Relaxed structures: BaLaZn2Si2

In BaLaZn2Si2, one Zn atom in 8 was replaced by Mg, Ga or Cd. All runs used one cell of 24 atoms, in which the atoms and the lattice relaxed.

BaLaZn2Si2 (P-3m1), relaxed in PBEsol:
{"group": "P-3m1", "cell": {"a": 4.234, "c": 9.17}, "sites": [["Ba", "1a", 0, 0, 0], ["La", "1b", 0, 0, 0.5], ["Si", "2d", "1/3", "2/3", 0.7261], ["Zn", "2d", "1/3", "2/3", 0.2739]]}

BaLaZn2Si2 (P-3m1), relaxed in r2SCAN+SOC:
{"group": "P-3m1", "cell": {"a": 4.268, "c": 9.36}, "sites": [["Ba", "1a", 0, 0, 0], ["La", "1b", 0, 0, 0.5], ["Si", "2d", "1/3", "2/3", 0.2719], ["Zn", "2d", "1/3", "2/3", 0.7261]]}

Mg substituting for Zn in BaLaZn2Si2 (P-3m1), 1 in 8, relaxed in r2SCAN:
{"group": "P3m1", "cell": {"a": 8.616, "c": 9.349}, "sites": [["Ba", "1b", "1/3", "2/3", 0.001], ["Ba", "3d", 0.3389, 0.1694, 0.9973], ["La", "1b", "1/3", "2/3", 0.5008], ["La", "3d", 0.3389, 0.1694, 0.5019], ["Mg", "1a", 0, 0, 0.2686], ["Si", "1a", 0, 0, 0.7261], ["Si", "1c", "2/3", "1/3", 0.2713], ["Si", "3d", 0.0002, 0.5001, 0.7282], ["Si", "3d", 0.1722, 0.3443, 0.2743], ["Zn", "1c", "2/3", "1/3", 0.726], ["Zn", "3d", 0, 0.5, 0.2748], ["Zn", "3d", 0.1665, 0.3329, 0.7256]]}

Mg substituting for Zn in BaLaZn2Si2 (P-3m1), 1 in 8, relaxed in PBEsol:
{"group": "P3m1", "cell": {"a": 8.549, "c": 9.143}, "sites": [["Ba", "1b", "1/3", "2/3", 0.0007], ["Ba", "3d", 0.3394, 0.1697, 0.9974], ["La", "1b", "1/3", "2/3", 0.5024], ["La", "3d", 0.3378, 0.1689, 0.5013], ["Mg", "1a", 0, 0, 0.2652], ["Si", "1a", 0, 0, 0.7247], ["Si", "1c", "2/3", "1/3", 0.274], ["Si", "3d", 0.1727, 0.3453, 0.2772], ["Si", "3d", 0.5, 0, 0.726], ["Zn", "1c", "2/3", "1/3", 0.726], ["Zn", "3d", 0.1663, 0.3327, 0.7252], ["Zn", "3d", 0.5002, 0.0005, 0.2751]]}

Mg substituting for Zn in BaLaZn2Si2 (P-3m1), 1 in 8, relaxed in r2SCAN+SOC:
{"group": "P3m1", "cell": {"a": 8.615, "c": 9.348}, "sites": [["Ba", "1b", "1/3", "2/3", 0.001], ["Ba", "3d", 0.3389, 0.1694, 0.9973], ["La", "1b", "1/3", "2/3", 0.5008], ["La", "3d", 0.3389, 0.1694, 0.5019], ["Mg", "1a", 0, 0, 0.2685], ["Si", "1a", 0, 0, 0.7259], ["Si", "1c", "2/3", "1/3", 0.2712], ["Si", "3d", 0.0002, 0.5001, 0.7283], ["Si", "3d", 0.1722, 0.3443, 0.2744], ["Zn", "1c", "2/3", "1/3", 0.726], ["Zn", "3d", 0, 0.5, 0.2748], ["Zn", "3d", 0.1665, 0.3329, 0.7256]]}

Ga substituting for Zn in BaLaZn2Si2 (P-3m1), 1 in 8, relaxed in r2SCAN:
{"group": "P3m1", "cell": {"a": 8.515, "c": 9.405}, "sites": [["Ba", "1b", "1/3", "2/3", 0.9964], ["Ba", "3d", 0.3317, 0.1659, 0.9998], ["Ga", "1a", 0, 0, 0.2687], ["La", "1b", "1/3", "2/3", 0.5044], ["La", "3d", 0.3295, 0.1647, 0.5013], ["Si", "1a", 0, 0, 0.7289], ["Si", "1c", "2/3", "1/3", 0.2745], ["Si", "3d", 0.1684, 0.3369, 0.2714], ["Si", "3d", 0.5, 0, 0.7286], ["Zn", "1c", "2/3", "1/3", 0.7261], ["Zn", "3d", 0.1666, 0.3333, 0.7263], ["Zn", "3d", 0.5011, 0.0023, 0.2729]]}

Ga substituting for Zn in BaLaZn2Si2 (P-3m1), 1 in 8, relaxed in PBEsol:
{"group": "P3m1", "cell": {"a": 8.447, "c": 9.216}, "sites": [["Ba", "1b", "1/3", "2/3", 0.9971], ["Ba", "3d", 0.3327, 0.1664, 0.9995], ["Ga", "1a", 0, 0, 0.2672], ["La", "1b", "1/3", "2/3", 0.5035], ["La", "3d", 0.33, 0.165, 0.5014], ["Si", "1a", 0, 0, 0.7284], ["Si", "1c", "2/3", "1/3", 0.2772], ["Si", "3d", 0.0002, 0.5001, 0.727], ["Si", "3d", 0.1683, 0.3366, 0.2734], ["Zn", "1c", "2/3", "1/3", 0.7248], ["Zn", "3d", 0.1667, 0.3335, 0.7263], ["Zn", "3d", 0.5011, 0.0022, 0.273]]}

Ga substituting for Zn in BaLaZn2Si2 (P-3m1), 1 in 8, relaxed in r2SCAN+SOC:
{"group": "P3m1", "cell": {"a": 8.514, "c": 9.406}, "sites": [["Ba", "1b", "1/3", "2/3", 0.9964], ["Ba", "3d", 0.3317, 0.1658, 0.9998], ["Ga", "1a", 0, 0, 0.2686], ["La", "1b", "1/3", "2/3", 0.5044], ["La", "3d", 0.3295, 0.1647, 0.5013], ["Si", "1a", 0, 0, 0.729], ["Si", "1c", "2/3", "1/3", 0.275], ["Si", "3d", 0.1685, 0.3369, 0.2712], ["Si", "3d", 0.5, 0, 0.7286], ["Zn", "1c", "2/3", "1/3", 0.7262], ["Zn", "3d", 0.1667, 0.3333, 0.7263], ["Zn", "3d", 0.5012, 0.0023, 0.2729]]}

Cd substituting for Zn in BaLaZn2Si2 (P-3m1), 1 in 8, relaxed in r2SCAN:
{"group": "P3m1", "cell": {"a": 8.601, "c": 9.36}, "sites": [["Ba", "1b", "1/3", "2/3", 0.9995], ["Ba", "3d", 0.3362, 0.1681, 0.9986], ["Cd", "1a", 0, 0, 0.2684], ["La", "1b", "1/3", "2/3", 0.5021], ["La", "3d", 0.3368, 0.1684, 0.5014], ["Si", "1a", 0, 0, 0.7284], ["Si", "1c", "2/3", "1/3", 0.2726], ["Si", "3d", 0.1728, 0.3456, 0.2734], ["Si", "3d", 0.5001, 0.0001, 0.7284], ["Zn", "1c", "2/3", "1/3", 0.7262], ["Zn", "3d", 0.1663, 0.3327, 0.7251], ["Zn", "3d", 0.5003, 0.0005, 0.2741]]}

Cd substituting for Zn in BaLaZn2Si2 (P-3m1), 1 in 8, relaxed in PBEsol:
{"group": "P3m1", "cell": {"a": 8.53, "c": 9.167}, "sites": [["Ba", "1b", "1/3", "2/3", 0.9994], ["Ba", "3d", 0.3366, 0.1683, 0.9984], ["Cd", "1a", 0, 0, 0.267], ["La", "1b", "1/3", "2/3", 0.5027], ["La", "3d", 0.3364, 0.1682, 0.5013], ["Si", "1a", 0, 0, 0.7262], ["Si", "1c", "2/3", "1/3", 0.2751], ["Si", "3d", 0.1727, 0.3454, 0.2759], ["Si", "3d", 0.5, 0.0001, 0.7266], ["Zn", "1c", "2/3", "1/3", 0.726], ["Zn", "3d", 0.1663, 0.3327, 0.7249], ["Zn", "3d", 0.5005, 0.001, 0.2741]]}

Cd substituting for Zn in BaLaZn2Si2 (P-3m1), 1 in 8, relaxed in r2SCAN+SOC:
{"group": "P3m1", "cell": {"a": 8.599, "c": 9.361}, "sites": [["Ba", "1b", "1/3", "2/3", 0.9995], ["Ba", "3d", 0.3362, 0.1681, 0.9986], ["Cd", "1a", 0, 0, 0.2684], ["La", "1b", "1/3", "2/3", 0.5021], ["La", "3d", 0.3368, 0.1684, 0.5014], ["Si", "1a", 0, 0, 0.728], ["Si", "1c", "2/3", "1/3", 0.2724], ["Si", "3d", 0.1728, 0.3455, 0.2734], ["Si", "3d", 0.5, 0.0001, 0.7286], ["Zn", "1c", "2/3", "1/3", 0.7262], ["Zn", "3d", 0.1663, 0.3327, 0.7251], ["Zn", "3d", 0.5003, 0.0005, 0.2741]]}
